Relaxed structures: Pb3ZrO5

Hydrostatic pressure was applied to Pb3ZrO5. The atoms and the lattice relaxed at each pressure.

Pb3ZrO5 (I4/mcm), at 1.5 GPa, relaxed in PBEsol (GPAW):
{"group": "I4/mcm", "cell": {"a": 6.86, "c": 11.996}, "sites": [["O", "4c", 0, 0, 0], ["O", "16l", 0.1634, 0.3366, 0.3445], ["Pb", "4a", 0, 0, 0.25], ["Pb", "8h", 0.1929, 0.3071, 0], ["Zr", "4b", 0, 0.5, 0.25]]}

Pb3ZrO5 (I4/mcm), at 3 GPa, relaxed in PBEsol (GPAW):
{"group": "I4/mcm", "cell": {"a": 6.802, "c": 11.978}, "sites": [["O", "4c", 0, 0, 0], ["O", "16l", 0.1646, 0.3354, 0.3446], ["Pb", "4a", 0, 0, 0.25], ["Pb", "8h", 0.1899, 0.3101, 0], ["Zr", "4b", 0, 0.5, 0.25]]}

Pb3ZrO5 (I4/mcm), at 6 GPa, relaxed in PBEsol (GPAW):
{"group": "I4/mcm", "cell": {"a": 6.707, "c": 11.932}, "sites": [["O", "4c", 0, 0, 0], ["O", "16l", 0.1665, 0.3335, 0.3449], ["Pb", "4a", 0, 0, 0.25], ["Pb", "8h", 0.1853, 0.3147, 0], ["Zr", "4b", 0, 0.5, 0.25]]}
